Crystal record: V2GeSi3 (C2)

V2GeSi3 was built from Ti2GeSi3 (C2; itself made from TiSi2 by substitution) by replacing Ti by V.

VASP relaxed the cell in r2SCAN, with PBE PAW potentials (Si, V_sv, Ge_d), a 500 eV cutoff, Gaussian smearing of 0.1 eV. A copy was also relaxed with PBEsol (GPAW) and the machine-learned potential PET-OMat-S.

Computing times, on virtual CPUs of a shared server
Method | k-points | One run
r2SCAN (VASP) | 10×10×9 | not given
r2SCAN (GPAW) | 10×10×9 | 3.5 min on 8 CPUs
PBEsol (GPAW) | 10×10×9 | 2.7 min on 4 CPUs
MS2 (GPAW) | 10×10×9 | 4.6 min on 6 CPUs
PET-OMat-S | n/a | under 1 s on 1 CPU
One run is the wall time to compute the 6-atom cell from scratch, at fixed geometry with those k-points, plus any analysis of its bands, orbitals and charges, which differs between methods.

The density of states is a broadened average over interpolated bands, and can be 20% or more from the value at the Fermi level itself.

data_V2GeSi3
_symmetry_space_group_name_H-M 'C2'
_symmetry_Int_Tables_number 5
_cell_length_a 4.57
_cell_length_b 8.102
_cell_length_c 4.791
_cell_angle_alpha 90
_cell_angle_beta 118.39
_cell_angle_gamma 90
loop_
_atom_site_label
_atom_site_fract_x
_atom_site_fract_y
_atom_site_fract_z
Si1 0 0.8411 0
Si2 0 0.5873 0.5
Si3 0 0.9081 0.5
V1 0 0.4986 0
V2 0 0.2524 0.5
Ge1 0 0.1624 0

At 0 K, local-orbital PBEsol in the program CP2K finds no imaginary vibration at the zone centre.

Formation energy (eV/atom): r2SCAN gives −0.320, PBEsol gives −0.453, PET-OMat-S gives −0.376
Volume per atom (Å³): r2SCAN gives 13.00, PBEsol gives 12.99, PET-OMat-S gives 13.31
Bulk modulus (GPa): PET-OMat-S gives 163
Density of states at E_F (states/eV per atom): r2SCAN gives 0.46, PBEsol gives 0.55
Highest phonon at Γ (cm⁻¹): PET-OMat-S gives 437

It has no band gap in r2SCAN, and the states at the Fermi level are mainly V d.